VAsCl (P-6m2)

VAsCl was built from MoPCl (P-6m2; itself made from MoSe2 by substitution) by replacing P by As, then replacing Mo by V.

VASP relaxed the cell in PBE+D3(BJ), with PBE PAW potentials (Cl, V_sv, As), a 500 eV cutoff, Gaussian smearing of 0.1 eV. That geometry also served for PBEsol (GPAW).

Computing times, on virtual CPUs of a shared server
Method | k-points | One run
PBE+D3(BJ) (VASP) | 14×14×3 | not given
PBEsol (GPAW) | 14×14×3 | 8.8 min on 2 CPUs
One run is the wall time to compute the 6-atom cell from scratch, at fixed geometry with those k-points, plus any analysis of its bands, orbitals and charges, which differs between methods.

The density of states is a broadened average over interpolated bands, and can be 20% or more from the value at the Fermi level itself. Bulk VAsCl was computed with parallel spins. At its relaxed geometry under PBE+D3(BJ), the lower of two antiparallel starts ends about 50 meV per magnetic atom lower, so the moment, gap and stability given are not the ground state's.

The crystal is hexagonal (P-6m2). Its primitive cell in POSCAR format:
VAsCl
1.0
3.0135 0 0
-1.5067 2.6097 0
0 0 13.1973
As Cl V
2 2 2
Direct
0 0 0.643
0 0 0.357
0.3333 0.6667 0.1225
0.3333 0.6667 0.8775
0.3333 0.6667 0.5
0 0 0

Formation energy (eV/atom): PBE+D3(BJ) gives −0.475
Spin moment per atom (μB): PBE+D3(BJ) gives 0.12, PBEsol gives 0.09
Volume per atom (Å³): PBE+D3(BJ) gives 17.30
Density of states at E_F (states/eV per atom): PBE+D3(BJ) gives 0.75, PBEsol gives 0.82

It has no band gap in PBE+D3(BJ), and the states at the Fermi level are mainly V d.